Relaxed structures: Ag2ZnSiO4

In Ag2ZnSiO4, one O atom in 16 (site 1 of 4) was replaced by S, Cl or As. All runs used one cell of 32 atoms, in which the atoms and the lattice relaxed.

S substituting for O (site 1 of 4) in Ag2ZnSiO4 (Pc), 1 in 16, relaxed in r2SCAN:
32
Lattice="5.5631 5.4514 0.0796 -5.5226 5.4099 -0.1111 -5.3684 -0.0397 7.006" pbc="T T T"
Ag -0.419 6.417 0.188
O 0.903 9.669 0.379
O 0.947 4.306 0.473
O -1.541 4.005 1.436
O -1.558 9.179 1.385
Ag -2.725 1.719 1.672
Si 0.062 3.775 1.73
Si 0.057 9.113 1.662
O 0.381 2.178 1.934
Ag -2.792 7.08 1.864
O 0.518 7.567 1.95
O -5.155 4.559 2.901
O 0.498 4.587 3.089
Zn -5.677 6.397 3.237
Ag -2.844 4.382 3.39
Zn 0.178 6.466 3.513
Ag -2.734 9.629 3.465
O -2.026 1.066 3.849
O -1.73 6.506 3.94
O -4.358 1.703 4.91
S -4.501 6.862 5.139
Si -2.745 1.704 5.182
Ag -5.395 9.266 5.208
Ag -5.259 4.003 5.27
Si -2.372 7.07 5.32
O -2.238 3.246 5.41
O -2.008 8.642 5.518
O -7.971 6.23 6.425
O -2.005 6.189 6.64
Ag -5.268 0.985 6.918
Zn -8.122 4.329 6.927
Zn -2.539 4.318 7.025

S substituting for O (site 1 of 4) in Ag2ZnSiO4 (Pc), 1 in 16, relaxed in PBEsol:
32
Lattice="5.5585 5.4062 0.0834 -5.5406 5.3887 -0.1595 -5.34 -0.0575 6.9037" pbc="T T T"
Zn -2.746 4.372 -0.091
Ag -0.476 6.39 0.111
O 0.9 9.608 0.333
O 0.95 4.305 0.427
O -1.586 9.117 1.337
O -1.54 3.961 1.413
Si 0.036 9.028 1.606
Ag -2.755 1.806 1.707
Si 0.077 3.724 1.677
O 0.412 2.114 1.828
Ag -2.81 7.041 1.872
O 0.494 7.465 1.867
O -5.161 4.502 2.858
O 0.523 4.512 3.058
Zn -5.675 6.36 3.112
Ag -2.889 4.368 3.32
Ag -2.783 9.535 3.403
Zn 0.204 6.389 3.461
O -2.005 1.017 3.781
O -1.707 6.417 3.862
O -4.338 1.737 4.829
S -4.488 6.776 5.023
Si -2.717 1.704 5.105
Ag -5.365 9.111 5.087
Ag -5.23 4.024 5.186
Si -2.356 7.027 5.231
O -2.173 3.248 5.301
O -1.976 8.609 5.39
O -7.986 6.223 6.328
O -2.01 6.184 6.595
Ag -5.292 0.853 6.708
Zn -2.5 4.293 6.928

S substituting for O (site 1 of 4) in Ag2ZnSiO4 (Pc), 1 in 16, relaxed in HSE06:
32
Lattice="5.5733 5.5088 0.0772 -5.5443 5.4781 -0.0686 -5.4131 -0.0083 7.0549" pbc="T T T"
Ag -0.374 6.527 0.214
O 0.869 9.776 0.391
O 0.925 4.36 0.499
O -1.582 9.297 1.43
O -1.566 4.059 1.471
Ag -2.759 1.786 1.661
Si 0.036 9.24 1.691
Si 0.039 3.842 1.761
Ag -2.823 7.242 1.902
O 0.364 2.246 1.973
O 0.497 7.697 2.002
O -5.178 4.65 2.915
O 0.473 4.66 3.119
Zn -5.732 6.482 3.277
Ag -2.85 4.484 3.455
Zn 0.157 6.549 3.548
Ag -2.752 9.806 3.531
O -2.056 1.126 3.878
O -1.752 6.632 3.993
O -4.387 1.699 4.973
Si -2.774 1.733 5.227
S -4.514 6.867 5.191
Ag -5.302 4.015 5.31
Ag -5.462 9.224 5.254
Si -2.394 7.168 5.38
O -2.302 3.286 5.47
O -2.082 8.747 5.591
O -7.98 6.318 6.496
O -2.018 6.279 6.69
Ag -5.278 1.05 7.021
Zn -8.194 4.421 6.995
Zn -2.598 4.409 7.071

Cl substituting for O (site 1 of 4) in Ag2ZnSiO4 (Pc), 1 in 16, relaxed in r2SCAN:
32
Lattice="5.598 5.5666 0.0415 -5.5283 5.4959 -0.0754 -5.4341 -0.0559 6.9878" pbc="T T T"
Zn -2.782 4.438 -0.032
Zn 2.806 4.415 0.025
Ag -0.39 6.503 0.28
O 0.894 9.832 0.322
O 0.892 4.41 0.392
O -1.546 4.012 1.438
O -1.537 9.411 1.41
Si 0.078 9.317 1.646
Ag -2.747 1.814 1.701
Si 0.066 3.864 1.696
Ag -2.736 7.238 1.816
O 0.466 2.286 1.944
O 0.533 7.773 1.957
O -5.123 4.683 2.904
O 0.51 4.712 3.031
Zn -5.827 6.464 3.012
Ag -2.786 4.4 3.427
Ag -2.724 9.817 3.447
Zn 0.187 6.592 3.46
O -2.025 1.053 3.874
O -1.737 6.594 3.949
O -4.378 1.641 4.938
Cl -4.495 7.061 5.042
Si -2.761 1.675 5.201
Ag -5.329 3.899 5.174
Ag -0.037 4.149 5.254
Si -2.314 7.185 5.325
O -2.27 3.22 5.451
O -2.079 8.759 5.52
O -7.958 6.26 6.451
O -2.141 6.261 6.63
Ag -5.356 0.997 6.956

Cl substituting for O (site 1 of 4) in Ag2ZnSiO4 (Pc), 1 in 16, relaxed in PBEsol:
32
Lattice="5.6056 5.5595 0.0368 -5.5138 5.4671 -0.1122 -5.4092 -0.0932 6.8848" pbc="T T T"
Zn -2.768 4.43 -0.042
Zn 2.823 4.419 0.013
Ag -0.39 6.47 0.224
O 0.902 4.409 0.335
O 0.912 9.814 0.261
O -1.533 3.985 1.419
O -1.523 9.372 1.365
Si 0.092 3.835 1.646
Si 0.101 9.27 1.587
Ag -2.727 1.865 1.721
Ag -2.695 7.218 1.796
O 0.514 2.246 1.865
O 0.568 7.714 1.875
O -5.094 4.639 2.859
Zn -5.805 6.426 2.901
O 0.56 4.672 2.991
Ag -2.8 4.36 3.374
Zn 0.215 6.552 3.395
Ag -2.705 9.727 3.375
O -2.019 0.972 3.807
O -1.715 6.51 3.857
O -4.367 1.636 4.872
Cl -4.474 7.029 4.94
Si -2.74 1.648 5.127
Ag -5.297 3.884 5.073
Ag 0.013 4.099 5.167
Si -2.289 7.141 5.23
O -2.206 3.193 5.342
O -2.023 8.725 5.396
O -7.932 6.222 6.367
O -2.142 6.241 6.568
Ag -5.399 0.926 6.802

As substituting for O (site 1 of 4) in Ag2ZnSiO4 (Pc), 1 in 16, spin-polarized, relaxed in r2SCAN:
32
Lattice="5.6841 5.3105 0.2276 -5.8266 5.4569 -0.2546 -5.3842 0.0534 6.6896" pbc="T T T"
Zn -2.965 4.474 -0.046
Zn 2.8 4.309 0.135
O 3.059 6.256 0.204
O 0.829 4.26 0.264
O 0.772 9.524 0.398
O -1.797 8.938 1.13
O -1.616 4.302 1.416
Si -0.053 3.806 1.57
Si -0.218 8.907 1.563
O -0.021 2.183 1.678
Ag -3.201 7.077 1.728
O 0.272 7.37 1.816
Ag -2.988 2.182 1.876
O -5.777 4.468 2.708
Zn -6.124 6.363 2.812
O 0.637 4.488 2.898
Ag -2.798 4.764 3.323
Zn 0.37 6.355 3.446
Ag -3.001 9.434 3.503
O -2.079 0.983 3.745
As -4.13 6.929 4.205
O -1.177 6.161 4.555
O -4.308 1.803 4.728
Ag -5.202 4.103 4.814
Ag -5.677 8.942 4.826
Si -2.712 1.766 5.04
O -2.179 3.318 5.166
O -7.555 3.336 5.304
Si -2.147 7.049 5.468
O -8.156 6.424 6.173
Ag -5.637 6.521 6.352
Ag -5.402 0.838 6.525

As substituting for O (site 1 of 4) in Ag2ZnSiO4 (Pc), 1 in 16, spin-polarized, relaxed in PBEsol:
32
Lattice="5.6671 5.2514 0.2181 -5.862 5.4549 -0.2925 -5.3725 0.0497 6.5901" pbc="T T T"
Zn -2.995 4.472 -0.034
Zn 2.823 4.29 0.132
O 0.847 4.266 0.219
O 3.091 6.232 0.226
O 0.73 9.485 0.368
O -1.858 8.848 1.079
O -1.604 4.242 1.39
Si -0.027 3.757 1.521
Si -0.271 8.844 1.52
O 0.05 2.125 1.6
Ag -3.301 7.047 1.676
Ag -3.037 2.248 1.846
O 0.26 7.307 1.751
O -5.869 4.462 2.692
Zn -6.209 6.367 2.726
O 0.672 4.437 2.859
Ag -2.804 4.763 3.228
Zn 0.392 6.303 3.386
Ag -3.062 9.322 3.459
O -2.152 0.951 3.646
As -4.153 6.838 4.131
O -1.21 6.126 4.417
Ag -5.728 8.802 4.636
O -4.34 1.842 4.708
Ag -5.166 4.14 4.716
Si -2.725 1.76 4.968
O -2.149 3.311 5.056
O -7.541 3.38 5.196
Si -2.147 7.023 5.373
O -8.169 6.415 6.064
Ag -5.708 6.505 6.209
Ag -5.45 0.706 6.356

As substituting for O (site 1 of 4) in Ag2ZnSiO4 (Pc), 1 in 16, spin-polarized, relaxed in HSE06:
32
Lattice="5.7351 5.4013 0.2344 -5.8205 5.4854 -0.2049 -5.4323 0.06 6.7491" pbc="T T T"
Zn -2.975 4.512 -0.026
Zn 2.805 4.37 0.147
O 3.069 6.326 0.202
O 0.812 4.341 0.323
O 0.785 9.639 0.412
O -1.771 9.079 1.234
O -1.652 4.28 1.476
Si -0.067 3.854 1.621
Si -0.174 9.043 1.611
O 0.033 2.233 1.713
Ag -3.146 7.162 1.755
Ag -2.989 2.139 1.887
O 0.303 7.503 1.88
O -5.721 4.53 2.73
Zn -6.124 6.408 2.865
O 0.594 4.552 2.958
Ag -2.765 4.842 3.407
Zn 0.367 6.442 3.498
Ag -2.952 9.566 3.533
O -2.063 1.041 3.792
As -4.102 7.006 4.246
O -1.155 6.28 4.65
O -4.312 1.801 4.753
Ag -5.262 4.081 4.888
Ag -5.706 8.954 4.887
Si -2.723 1.792 5.092
O -2.219 3.353 5.254
O -7.644 3.345 5.387
Si -2.149 7.149 5.548
O -8.17 6.466 6.265
Ag -5.513 6.591 6.475
Ag -5.407 0.929 6.605
